Relaxed structures from a DFT study of Ag on C's site in C (Fd-3m)

They can include metastable forms and reference structures, such as a clean host or a free molecule. Learned potentials proposed many of the starting structures, and made any amorphous part.

A periodic cell (C280), relaxed in r2SCAN:
280
Lattice="0 -7.1195 10.6792 -7.1195 -10.6792 0 10.6792 0 -7.1195" pbc="T T T"
C 4.005 -10.234 -6.675
C 9.344 -1.335 -6.674
C 3.115 -9.344 -5.785
C 4.895 -7.564 -5.785
C 6.674 -5.784 -5.785
C 8.454 -4.005 -5.784
C 8.454 -0.445 -5.785
C 2.225 -10.234 -4.895
C 4.005 -8.454 -4.895
C 5.785 -6.675 -4.895
C 7.564 -4.895 -4.895
C 5.785 -3.115 -4.895
C 9.344 -3.115 -4.895
C 7.564 -1.335 -4.895
C 3.115 -11.124 -4.005
C 1.335 -9.344 -4.005
C 4.895 -9.344 -4.005
C 3.115 -7.564 -4.005
C 6.674 -7.564 -4.005
C 4.895 -5.784 -4.005
C 6.674 -4.005 -4.005
C 4.895 -2.225 -4.005
C 8.454 -2.225 -4.005
C 6.674 -0.445 -4.005
C 2.225 -12.014 -3.115
C 0.445 -10.234 -3.115
C 4.005 -10.234 -3.115
C 2.225 -8.454 -3.115
C 5.785 -8.455 -3.115
C 0.445 -6.675 -3.115
C 4.005 -6.675 -3.115
C 7.565 -6.675 -3.115
C 2.225 -4.895 -3.115
C 5.785 -4.895 -3.115
C 4.005 -3.115 -3.115
C 7.565 -3.115 -3.115
C 5.785 -1.335 -3.115
C 3.115 -12.904 -2.225
C -2.225 -11.124 -2.225
C 1.335 -11.124 -2.225
C 4.895 -11.124 -2.225
C -0.445 -9.344 -2.225
C 3.115 -9.344 -2.225
C 1.335 -7.564 -2.225
C 4.894 -7.564 -2.225
C -0.445 -5.785 -2.225
C 3.115 -5.784 -2.225
C 6.674 -5.784 -2.225
C 1.335 -4.005 -2.225
C 4.895 -4.005 -2.225
C 8.454 -4.005 -2.225
C 3.115 -2.225 -2.225
C 6.674 -2.225 -2.225
C 2.225 -13.794 -1.335
C 0.445 -12.014 -1.335
C 4.005 -12.014 -1.335
C -1.335 -10.234 -1.335
C 2.225 -10.234 -1.335
C 5.785 -10.234 -1.335
C -3.115 -8.455 -1.335
C 0.445 -8.454 -1.335
C 4.005 -8.454 -1.335
C 7.565 -8.454 -1.335
C -1.335 -6.675 -1.335
C 2.225 -6.674 -1.335
C 5.785 -6.674 -1.335
C 0.445 -4.895 -1.335
C 4.005 -4.895 -1.335
C 7.565 -4.895 -1.335
C 2.225 -3.115 -1.335
C 5.785 -3.115 -1.335
C 4.005 -1.335 -1.335
C 3.115 -14.684 -0.445
C 1.335 -12.904 -0.445
C 4.895 -12.904 -0.445
C -4.005 -11.124 -0.445
C -0.445 -11.124 -0.445
C 3.115 -11.124 -0.445
C -2.225 -9.344 -0.445
C 1.335 -9.344 -0.445
C 4.894 -9.344 -0.445
C -4.005 -7.564 -0.445
C -0.445 -7.564 -0.445
C 3.115 -7.564 -0.445
C 6.674 -7.564 -0.445
C -2.225 -5.785 -0.445
C 1.335 -5.785 -0.445
C 4.894 -5.784 -0.445
C 8.454 -5.784 -0.445
C -0.445 -4.005 -0.445
C 3.115 -4.005 -0.445
C 6.674 -4.005 -0.445
C 1.335 -2.225 -0.445
C 4.894 -2.225 -0.445
C 0.445 -13.794 0.445
C 4.005 -13.794 0.445
C -1.335 -12.014 0.445
C 2.225 -12.014 0.445
C 5.785 -12.014 0.445
C -3.115 -10.234 0.445
C 0.445 -10.234 0.445
C 4.005 -10.234 0.445
C -4.894 -8.454 0.445
C -1.335 -8.454 0.445
C 2.225 -8.454 0.445
C 5.785 -8.454 0.445
C -3.115 -6.675 0.445
C 0.445 -6.675 0.445
C 4.005 -6.675 0.445
C 7.564 -6.675 0.445
C -1.335 -4.895 0.445
C 2.225 -4.895 0.445
C 5.785 -4.895 0.445
C 9.344 -4.895 0.445
C 0.445 -3.115 0.445
C 4.005 -3.115 0.445
C 2.225 -1.335 0.445
C 1.335 -14.684 1.335
C -4.005 -12.904 1.335
C -0.445 -12.904 1.335
C 3.115 -12.904 1.335
C -5.785 -11.124 1.335
C -2.225 -11.124 1.335
C 1.335 -11.124 1.335
C 4.895 -11.124 1.335
C -4.005 -9.344 1.335
C -0.445 -9.344 1.335
C 3.115 -9.344 1.335
C 6.674 -9.344 1.335
C -2.225 -7.564 1.335
C 1.335 -7.564 1.335
C 4.894 -7.564 1.335
C 8.454 -7.564 1.335
C -0.445 -5.785 1.335
C 3.115 -5.784 1.335
C 6.675 -5.784 1.335
C 10.234 -5.784 1.335
C 1.335 -4.005 1.335
C 4.894 -4.005 1.335
C -0.445 -2.225 1.335
C 4.005 -15.574 2.225
C -1.335 -13.794 2.225
C 2.225 -13.794 2.225
C -6.674 -12.014 2.225
C -3.115 -12.014 2.225
C 0.445 -12.014 2.225
C 4.005 -12.014 2.225
C -4.895 -10.234 2.225
C -1.335 -10.234 2.225
C 2.225 -10.234 2.225
C 5.785 -10.234 2.225
C -3.115 -8.454 2.225
C 0.445 -8.454 2.225
C 4.005 -8.454 2.225
C 7.564 -8.454 2.225
C -1.335 -6.675 2.225
C 2.225 -6.675 2.225
C 5.785 -6.675 2.225
C 9.344 -6.675 2.225
C 0.445 -4.895 2.225
C 4.005 -4.895 2.225
C 7.565 -4.895 2.225
C 2.225 -3.115 2.225
C 1.335 -16.464 3.115
C -0.445 -14.684 3.115
C 3.115 -14.684 3.115
C -5.785 -12.904 3.115
C -2.225 -12.904 3.115
C 1.335 -12.904 3.115
C 4.895 -12.904 3.115
C -4.005 -11.124 3.115
C -0.445 -11.124 3.115
C 3.115 -11.124 3.115
C 6.675 -11.124 3.115
C -2.225 -9.344 3.115
C 1.335 -9.344 3.115
C 4.894 -9.344 3.115
C 8.454 -9.344 3.115
C -0.445 -7.564 3.115
C 3.115 -7.564 3.115
C 6.674 -7.564 3.115
C -2.225 -5.784 3.115
C 1.335 -5.784 3.115
C 4.894 -5.784 3.115
C -0.445 -4.005 3.115
C 3.115 -4.005 3.115
C -1.335 -15.574 4.005
C 2.225 -15.574 4.005
C -3.115 -13.794 4.005
C 0.445 -13.794 4.005
C 4.005 -13.794 4.005
C -4.895 -12.014 4.005
C -1.335 -12.014 4.005
C 2.225 -12.014 4.005
C 5.785 -12.014 4.005
C -3.115 -10.234 4.005
C 0.445 -10.234 4.005
C 4.005 -10.234 4.005
C 7.564 -10.234 4.005
C -1.335 -8.454 4.005
C 2.225 -8.454 4.005
C 5.785 -8.454 4.005
C 0.445 -6.675 4.005
C 4.005 -6.675 4.005
C 7.564 -6.675 4.005
C -1.335 -4.895 4.005
C 2.225 -4.895 4.005
C 0.445 -3.115 4.005
C -0.445 -16.464 4.895
C -2.225 -14.684 4.895
C 1.335 -14.684 4.895
C -4.005 -12.904 4.895
C -0.445 -12.904 4.895
C 3.115 -12.904 4.895
C -2.225 -11.124 4.895
C 1.335 -11.124 4.895
C 4.895 -11.124 4.895
C -4.005 -9.344 4.895
C -0.445 -9.344 4.895
C 3.115 -9.344 4.895
C 6.674 -9.344 4.895
C -2.225 -7.564 4.895
C 1.335 -7.564 4.895
C 4.894 -7.564 4.895
C -0.445 -5.784 4.895
C 3.115 -5.784 4.895
C 1.335 -4.005 4.895
C -3.115 -15.574 5.785
C 0.445 -15.574 5.785
C -4.895 -13.794 5.785
C -1.335 -13.794 5.785
C 2.225 -13.794 5.785
C -3.115 -12.014 5.785
C 0.445 -12.014 5.785
C 4.005 -12.014 5.785
C -1.335 -10.234 5.785
C 2.225 -10.234 5.785
C 0.445 -8.454 5.785
C 4.005 -8.454 5.785
C -1.335 -6.675 5.785
C 2.225 -6.674 5.785
C 5.785 -6.675 5.785
C 0.445 -4.895 5.785
C -2.225 -16.464 6.675
C -4.005 -14.684 6.675
C -0.445 -14.684 6.675
C -2.225 -12.904 6.675
C 1.335 -12.904 6.675
C -4.005 -11.124 6.675
C -0.445 -11.124 6.675
C 3.115 -11.124 6.675
C -2.225 -9.344 6.674
C 1.335 -9.344 6.675
C -0.445 -7.564 6.675
C 3.115 -7.564 6.674
C 1.335 -5.784 6.675
C -3.115 -17.354 7.564
C -4.894 -15.574 7.564
C -1.335 -15.574 7.564
C -3.115 -13.794 7.564
C -1.335 -12.014 7.564
C -3.115 -10.234 7.564
C 0.445 -10.234 7.565
C -1.335 -8.454 7.564
C 2.225 -8.454 7.564
C 0.445 -6.674 7.564
C -4.005 -16.464 8.454
C -5.785 -14.684 8.454
C -2.225 -14.684 8.454
C -4.005 -12.904 8.454
C -2.225 -11.124 8.454
C -0.445 -9.344 8.455
C 1.335 -7.564 8.454
C -4.894 -17.354 9.344
C -4.894 -13.794 9.344
C -3.115 -12.014 9.344
C -1.335 -10.234 9.344
C 0.445 -8.454 9.344
C -5.785 -16.464 10.234
C -0.445 -7.564 10.234

A periodic cell (AgC279, charge +1, atomic moments summing to 1.5 μB), relaxed in r2SCAN:
280
Lattice="0 -7.1195 10.6792 -7.1195 -10.6792 0 10.6792 0 -7.1195" pbc="T T T"
C 9.319 -1.36 -6.678
Ag 4.056 -10.189 -6.624
C 4.886 -7.552 -5.793
C 6.675 -5.781 -5.787
C 8.453 -4.01 -5.784
C 8.436 -0.441 -5.782
C 2.869 -9.141 -5.581
C 3.981 -8.417 -4.859
C 5.783 -6.673 -4.896
C 7.563 -4.896 -4.893
C 5.783 -3.117 -4.894
C 9.343 -3.122 -4.891
C 7.558 -1.338 -4.893
C 2.168 -10.217 -4.847
C 3.114 -11.124 -3.989
C 1.286 -9.339 -3.959
C 4.886 -9.349 -3.994
C 6.67 -7.566 -4.007
C 3.1 -7.527 -3.969
C 4.891 -5.781 -4.004
C 6.673 -4.005 -4.005
C 4.894 -2.227 -4.005
C 8.454 -2.226 -4.005
C 6.668 -0.446 -4.001
C 2.221 -12.017 -3.11
C 0.42 -10.234 -3.091
C 4.001 -10.234 -3.107
C 5.781 -8.454 -3.114
C 2.211 -8.446 -3.095
C 0.443 -6.67 -3.112
C 4 -6.658 -3.099
C 7.562 -6.676 -3.116
C 2.225 -4.89 -3.111
C 5.785 -4.895 -3.115
C 4.005 -3.116 -3.115
C 7.564 -3.116 -3.115
C 5.784 -1.339 -3.115
C 3.114 -12.907 -2.22
C -2.219 -11.124 -2.228
C 1.329 -11.124 -2.218
C 4.895 -11.123 -2.221
C -0.456 -9.342 -2.212
C 3.108 -9.341 -2.217
C 1.328 -7.558 -2.213
C 4.889 -7.561 -2.223
C -0.443 -5.781 -2.224
C 3.113 -5.775 -2.215
C 6.672 -5.786 -2.226
C 1.337 -4.006 -2.223
C 4.894 -4.006 -2.225
C 8.453 -4.006 -2.226
C 3.116 -2.226 -2.224
C 6.675 -2.227 -2.225
C 2.221 -13.795 -1.336
C 0.443 -12.017 -1.333
C 4.004 -12.008 -1.338
C -1.337 -10.233 -1.33
C 2.22 -10.233 -1.33
C 5.784 -10.232 -1.334
C 0.44 -8.451 -1.327
C 4.002 -8.453 -1.332
C 7.562 -8.454 -1.339
C -3.095 -8.446 -1.346
C -1.329 -6.669 -1.335
C 2.223 -6.671 -1.329
C 5.781 -6.675 -1.337
C 0.448 -4.896 -1.333
C 4.005 -4.894 -1.331
C 7.563 -4.895 -1.337
C 2.229 -3.12 -1.333
C 5.787 -3.117 -1.336
C 4.011 -1.338 -1.336
C 3.115 -14.681 -0.452
C 4.896 -12.891 -0.458
C 6.667 -7.566 -0.453
C -3.969 -7.526 -0.458
C 8.452 -5.786 -0.452
C 1.333 -12.905 -0.445
C -3.988 -11.124 -0.443
C -0.444 -11.124 -0.443
C 3.111 -11.123 -0.445
C -2.22 -9.342 -0.444
C 1.332 -9.342 -0.442
C 4.891 -9.344 -0.445
C -0.444 -7.56 -0.441
C 3.113 -7.563 -0.442
C -2.215 -5.774 -0.447
C 1.336 -5.785 -0.441
C 4.894 -5.787 -0.445
C -0.442 -4.009 -0.444
C 3.121 -4.011 -0.44
C 6.675 -4.007 -0.446
C 1.34 -2.241 -0.438
C 4.902 -2.23 -0.444
C 0.445 -13.795 0.444
C 4.005 -13.77 0.419
C -1.33 -12.016 0.445
C 2.221 -12.011 0.444
C 5.785 -12.007 0.439
C -3.106 -10.236 0.445
C 0.444 -10.232 0.446
C 4.001 -10.233 0.443
C -1.332 -8.452 0.447
C 2.223 -8.454 0.446
C 5.78 -8.455 0.442
C -4.859 -8.418 0.422
C -3.097 -6.657 0.443
C 0.446 -6.674 0.449
C 4.004 -6.677 0.446
C 7.553 -6.676 0.43
C -1.33 -4.893 0.446
C 2.228 -4.899 0.448
C 5.789 -4.903 0.444
C 9.343 -4.893 0.438
C 0.449 -3.125 0.448
C 4.03 -3.14 0.448
C 2.275 -1.39 0.465
C 1.334 -14.685 1.333
C -3.957 -12.952 1.342
C -0.443 -12.906 1.335
C 3.113 -12.897 1.328
C -2.216 -11.127 1.338
C 1.333 -11.121 1.334
C 4.892 -11.122 1.33
C -3.994 -9.35 1.33
C -0.444 -9.342 1.336
C 3.113 -9.343 1.334
C 6.666 -9.348 1.33
C -2.221 -7.562 1.334
C 1.335 -7.564 1.337
C 4.893 -7.567 1.334
C 8.426 -7.574 1.304
C -0.444 -5.787 1.338
C 3.117 -5.789 1.337
C 6.673 -5.789 1.33
C 10.24 -5.783 1.315
C 1.34 -4.016 1.341
C 4.908 -4.019 1.335
C -0.439 -2.243 1.339
C -5.576 -11.37 1.545
C 4.022 -15.525 2.167
C -1.33 -13.799 2.224
C 2.222 -13.789 2.221
C -3.094 -12.026 2.233
C 0.444 -12.011 2.223
C 4.002 -12.009 2.22
C -1.331 -10.233 2.226
C 2.223 -10.232 2.223
C 5.78 -10.237 2.222
C -3.113 -8.454 2.224
C 0.446 -8.454 2.225
C 4.003 -8.456 2.224
C 7.552 -8.461 2.219
C -1.334 -6.676 2.227
C 2.226 -6.678 2.226
C 5.783 -6.678 2.222
C 9.319 -6.679 2.198
C 0.446 -4.901 2.229
C 4.01 -4.904 2.226
C 7.56 -4.896 2.222
C 2.237 -3.14 2.237
C -6.657 -12.071 2.276
C -4.858 -10.257 2.264
C 1.318 -16.463 3.117
C -0.448 -14.682 3.114
C 3.114 -14.67 3.113
C -2.214 -12.909 3.119
C 1.33 -12.897 3.113
C 4.893 -12.897 3.109
C -0.444 -11.123 3.115
C 3.112 -11.122 3.112
C 6.668 -11.129 3.111
C 8.425 -9.373 3.107
C -2.221 -9.345 3.117
C 1.335 -9.344 3.114
C 4.892 -9.346 3.112
C -0.443 -7.565 3.115
C 3.116 -7.567 3.114
C 6.667 -7.568 3.112
C -2.227 -5.787 3.115
C 1.338 -5.789 3.117
C 4.896 -5.789 3.114
C -0.444 -4.014 3.12
C 3.123 -4.019 3.122
C -5.778 -12.953 3.163
C -3.966 -11.135 3.152
C -1.336 -15.574 4.002
C 2.169 -15.527 4.019
C -3.11 -13.797 4.006
C 0.421 -13.771 4.004
C 4 -13.784 4
C -4.886 -12.024 4.024
C -1.335 -12.009 4.009
C 2.222 -12.009 4.002
C 5.781 -12.014 4.003
C -3.098 -10.234 4.022
C 0.446 -10.233 4.003
C 4.003 -10.235 4.002
C 7.551 -10.248 4.006
C -1.333 -8.454 4.004
C 2.226 -8.457 4.002
C 5.781 -8.458 4.003
C 0.447 -6.677 4.005
C 4.007 -6.679 4.003
C 7.554 -6.675 4.003
C -1.337 -4.898 4.005
C 2.229 -4.904 4.01
C 0.446 -3.141 4.029
C -0.451 -16.462 4.893
C -2.222 -14.684 4.893
C 1.288 -14.639 4.898
C -3.997 -12.908 4.902
C -0.455 -12.893 4.894
C 3.109 -12.895 4.895
C -2.217 -11.122 4.903
C 1.333 -11.122 4.893
C 4.893 -11.123 4.893
C -4.006 -9.344 4.896
C -0.444 -9.345 4.893
C 3.115 -9.346 4.892
C 6.669 -9.348 4.894
C -2.226 -7.565 4.892
C 1.338 -7.567 4.892
C 4.894 -7.568 4.893
C -0.445 -5.787 4.893
C 3.12 -5.79 4.893
C 1.338 -4.018 4.905
C -3.108 -15.574 5.778
C 0.423 -15.563 5.792
C -4.89 -13.794 5.784
C -1.339 -13.789 5.785
C 2.212 -13.774 5.791
C -3.111 -12.013 5.789
C 0.441 -12.01 5.783
C 4.004 -12.011 5.784
C -1.331 -10.236 5.785
C 2.226 -10.235 5.782
C 0.447 -8.456 5.78
C 4.006 -8.459 5.781
C -1.335 -6.676 5.78
C 2.229 -6.678 5.78
C 5.787 -6.676 5.778
C 0.447 -4.901 5.786
C -2.212 -16.463 6.662
C -3.996 -14.68 6.664
C -0.454 -14.676 6.678
C -2.224 -12.902 6.675
C 1.33 -12.893 6.679
C -4.004 -11.121 6.673
C -0.444 -11.127 6.67
C 3.114 -11.123 6.675
C -2.228 -9.347 6.667
C 1.337 -9.347 6.669
C -0.445 -7.567 6.666
C 3.121 -7.566 6.667
C 1.34 -5.787 6.667
C -3.09 -17.354 7.54
C -4.882 -15.566 7.541
C -1.335 -15.57 7.565
C -3.111 -13.79 7.562
C -1.333 -12.015 7.563
C -3.115 -10.234 7.562
C 0.449 -10.246 7.554
C -1.338 -8.46 7.551
C 2.229 -8.457 7.558
C 0.448 -6.677 7.554
C -3.957 -16.459 8.407
C -5.779 -14.637 8.404
C -4.001 -12.893 8.446
C -2.226 -11.127 8.449
C -0.45 -9.373 8.425
C 1.339 -7.562 8.438
C -2.216 -14.676 8.451
C -4.845 -17.337 9.289
C -4.888 -13.773 9.331
C -3.113 -12.011 9.341
C -1.337 -10.245 9.34
C 0.442 -8.48 9.321
C -5.58 -16.259 9.989
C -0.606 -7.721 10.075

A periodic cell (AgC279, charge -2, atomic moments summing to 0.7 μB), relaxed in r2SCAN:
280
Lattice="0 -7.1195 10.6792 -7.1195 -10.6792 0 10.6792 0 -7.1195" pbc="T T T"
Ag 4.033 -10.224 -6.663
C 9.306 -1.36 -6.7
C 4.888 -7.57 -5.794
C 6.676 -5.784 -5.786
C 8.453 -4.005 -5.784
C 8.443 -0.444 -5.783
C 2.883 -9.166 -5.583
C 3.97 -8.431 -4.864
C 5.778 -6.68 -4.901
C 7.564 -4.895 -4.895
C 5.781 -3.116 -4.895
C 9.349 -3.111 -4.897
C 7.561 -1.334 -4.897
C 2.17 -10.209 -4.846
C 3.114 -11.124 -3.996
C 1.286 -9.35 -3.958
C 4.893 -9.351 -4.001
C 6.67 -7.568 -4.009
C 3.112 -7.533 -3.972
C 4.892 -5.783 -4.005
C 6.674 -4.004 -4.006
C 4.893 -2.227 -4.004
C 8.456 -2.223 -4.006
C 6.671 -0.447 -4.001
C 2.226 -12.012 -3.112
C 0.417 -10.232 -3.086
C 4.002 -10.233 -3.114
C 5.779 -8.457 -3.117
C 2.212 -8.449 -3.099
C 0.445 -6.671 -3.112
C 3.997 -6.655 -3.099
C 7.561 -6.677 -3.119
C 2.225 -4.89 -3.109
C 5.783 -4.893 -3.118
C 4.003 -3.113 -3.112
C 7.566 -3.114 -3.118
C 5.785 -1.337 -3.114
C 3.114 -12.909 -2.222
C -2.219 -11.125 -2.228
C 1.329 -11.125 -2.218
C 4.896 -11.121 -2.224
C -0.459 -9.345 -2.208
C 3.109 -9.342 -2.221
C 1.331 -7.56 -2.215
C 4.887 -7.561 -2.227
C -0.441 -5.781 -2.223
C 3.115 -5.773 -2.214
C 6.671 -5.785 -2.23
C 1.337 -4.002 -2.223
C 4.895 -4.003 -2.223
C 8.454 -4.004 -2.229
C 3.115 -2.221 -2.221
C 6.678 -2.226 -2.226
C 2.224 -13.795 -1.336
C 0.446 -12.016 -1.331
C 4.005 -12.007 -1.341
C -1.341 -10.233 -1.325
C 2.221 -10.233 -1.332
C 5.784 -10.232 -1.335
C 0.44 -8.451 -1.327
C 4 -8.453 -1.335
C 7.559 -8.454 -1.34
C -3.097 -8.448 -1.343
C -1.329 -6.669 -1.334
C 2.223 -6.669 -1.328
C 5.775 -6.676 -1.344
C 0.448 -4.891 -1.332
C 4.003 -4.888 -1.328
C 7.565 -4.896 -1.341
C 2.224 -3.108 -1.327
C 5.789 -3.115 -1.335
C 4.009 -1.332 -1.33
C 3.115 -14.681 -0.45
C 4.893 -12.89 -0.46
C 6.659 -7.562 -0.461
C 8.45 -5.785 -0.454
C 1.334 -12.907 -0.443
C -3.995 -11.122 -0.443
C -0.445 -11.125 -0.442
C 3.112 -11.123 -0.446
C -2.224 -9.342 -0.44
C 1.332 -9.343 -0.442
C 4.89 -9.344 -0.447
C -0.444 -7.561 -0.44
C 3.112 -7.563 -0.443
C -3.966 -7.527 -0.443
C -2.211 -5.771 -0.443
C 1.336 -5.781 -0.44
C 4.894 -5.785 -0.446
C -0.441 -4 -0.443
C 3.12 -4.003 -0.438
C 6.677 -4.008 -0.447
C 1.336 -2.218 -0.434
C 4.903 -2.229 -0.444
C 0.448 -13.798 0.446
C 4.009 -13.769 0.418
C -1.331 -12.016 0.448
C 2.224 -12.013 0.445
C 5.785 -12.009 0.44
C -3.112 -10.235 0.449
C 0.445 -10.233 0.447
C 4.001 -10.234 0.443
C -1.333 -8.452 0.448
C 2.224 -8.454 0.446
C 5.777 -8.456 0.439
C -4.856 -8.424 0.406
C -3.092 -6.652 0.44
C 0.446 -6.671 0.449
C 4.003 -6.675 0.445
C 7.542 -6.68 0.417
C -1.327 -4.886 0.445
C 2.227 -4.893 0.45
C 5.791 -4.904 0.445
C 9.347 -4.898 0.44
C 0.449 -3.109 0.449
C 4.033 -3.138 0.453
C 2.271 -1.37 0.486
C 1.337 -14.688 1.334
C -3.959 -12.944 1.334
C -0.441 -12.907 1.336
C 3.113 -12.902 1.329
C -2.218 -11.126 1.339
C 1.334 -11.123 1.334
C 4.891 -11.124 1.332
C -3.998 -9.349 1.336
C -0.443 -9.342 1.337
C 3.113 -9.344 1.335
C 6.665 -9.347 1.33
C -2.22 -7.559 1.336
C 1.336 -7.563 1.337
C 4.892 -7.566 1.332
C 8.411 -7.56 1.289
C -0.442 -5.781 1.338
C 3.117 -5.786 1.337
C 6.674 -5.79 1.328
C 10.236 -5.785 1.323
C 1.339 -4.005 1.341
C 4.91 -4.019 1.333
C -0.438 -2.222 1.336
C -5.563 -11.336 1.564
C 4.041 -15.537 2.175
C -1.329 -13.799 2.226
C 2.228 -13.798 2.226
C -3.095 -12.02 2.236
C 0.447 -12.013 2.225
C 4.002 -12.015 2.221
C -1.331 -10.233 2.227
C 2.224 -10.234 2.224
C 5.778 -10.238 2.221
C -3.113 -8.457 2.222
C 0.447 -8.453 2.226
C 4.003 -8.456 2.224
C 7.548 -8.462 2.214
C -1.332 -6.674 2.225
C 2.226 -6.675 2.226
C 5.783 -6.679 2.222
C 9.296 -6.697 2.178
C 0.448 -4.895 2.228
C 4.011 -4.902 2.227
C 7.563 -4.899 2.224
C 2.236 -3.13 2.236
C -6.636 -12.053 2.273
C -4.845 -10.27 2.275
C 1.324 -16.465 3.111
C -0.446 -14.682 3.113
C 3.117 -14.688 3.114
C -2.215 -12.906 3.117
C 1.332 -12.902 3.113
C 4.891 -12.906 3.111
C -0.443 -11.123 3.116
C 3.113 -11.125 3.113
C 6.662 -11.134 3.115
C 8.417 -9.376 3.117
C -2.219 -9.343 3.12
C 1.336 -9.344 3.114
C 4.892 -9.347 3.113
C -0.442 -7.563 3.116
C 3.116 -7.566 3.114
C 6.67 -7.568 3.111
C -2.227 -5.786 3.114
C 1.338 -5.786 3.117
C 4.897 -5.789 3.113
C -0.443 -4.008 3.119
C 3.12 -4.013 3.119
C -5.788 -12.947 3.161
C -3.957 -11.119 3.163
C -1.334 -15.575 4.002
C 2.178 -15.543 4.033
C -3.11 -13.795 4.006
C 0.423 -13.774 4.006
C 4.001 -13.799 4.002
C -4.884 -12.021 4.023
C -1.335 -12.008 4.01
C 2.224 -12.014 4.003
C 5.777 -12.021 4.002
C 7.544 -10.253 4.001
C -3.087 -10.236 4.032
C 0.447 -10.234 4.005
C 4.003 -10.237 4.003
C -1.331 -8.454 4.004
C 2.226 -8.456 4.004
C 5.782 -8.458 4.002
C 0.447 -6.676 4.005
C 4.008 -6.678 4.004
C 7.561 -6.676 4.001
C -1.335 -4.898 4.002
C 2.229 -4.902 4.009
C 0.451 -3.141 4.031
C -0.445 -16.464 4.891
C -2.223 -14.684 4.892
C 1.293 -14.647 4.889
C -4 -12.906 4.901
C -0.455 -12.894 4.892
C 3.111 -12.903 4.894
C -2.212 -11.118 4.91
C 1.336 -11.124 4.893
C 4.892 -11.127 4.894
C -4.003 -9.343 4.896
C -0.441 -9.344 4.895
C 3.116 -9.347 4.892
C 6.669 -9.349 4.894
C -2.227 -7.565 4.891
C 1.338 -7.566 4.894
C 4.897 -7.568 4.892
C -0.445 -5.787 4.894
C 3.119 -5.789 4.894
C 1.335 -4.02 4.908
C -3.108 -15.574 5.778
C 0.428 -15.567 5.793
C -4.89 -13.794 5.784
C -1.338 -13.79 5.785
C 2.216 -13.782 5.789
C -3.11 -12.014 5.791
C 0.443 -12.015 5.781
C 4.002 -12.014 5.784
C -1.326 -10.237 5.79
C 2.226 -10.235 5.783
C 0.448 -8.456 5.783
C 4.006 -8.457 5.781
C -1.336 -6.677 5.78
C 2.229 -6.678 5.783
C 5.792 -6.675 5.776
C 0.448 -4.903 5.789
C -2.208 -16.466 6.659
C -3.999 -14.683 6.667
C -0.451 -14.68 6.677
C -2.225 -12.904 6.677
C 1.334 -12.897 6.677
C -4.005 -11.121 6.674
C -0.438 -11.131 6.671
C 3.115 -11.122 6.676
C -2.226 -9.345 6.668
C 1.338 -9.347 6.671
C -0.445 -7.566 6.668
C 3.123 -7.566 6.669
C 1.339 -5.788 6.672
C -3.084 -17.351 7.535
C -4.883 -15.569 7.546
C -1.342 -8.459 7.549
C -1.334 -15.571 7.565
C -3.113 -13.793 7.564
C -1.333 -12.016 7.564
C -3.115 -10.233 7.562
C 0.446 -10.248 7.551
C 2.226 -8.452 7.563
C 0.446 -6.676 7.561
C -3.954 -16.47 8.405
C -5.789 -14.643 8.408
C -0.442 -9.372 8.424
C 1.339 -7.559 8.447
C -2.217 -14.68 8.454
C -4.004 -12.898 8.451
C -2.226 -11.126 8.452
C -4.841 -17.321 9.292
C -4.889 -13.781 9.333
C -3.114 -12.012 9.342
C -1.34 -10.243 9.339
C 0.421 -8.475 9.314
C -5.567 -16.263 9.998
C -0.656 -7.731 10.038
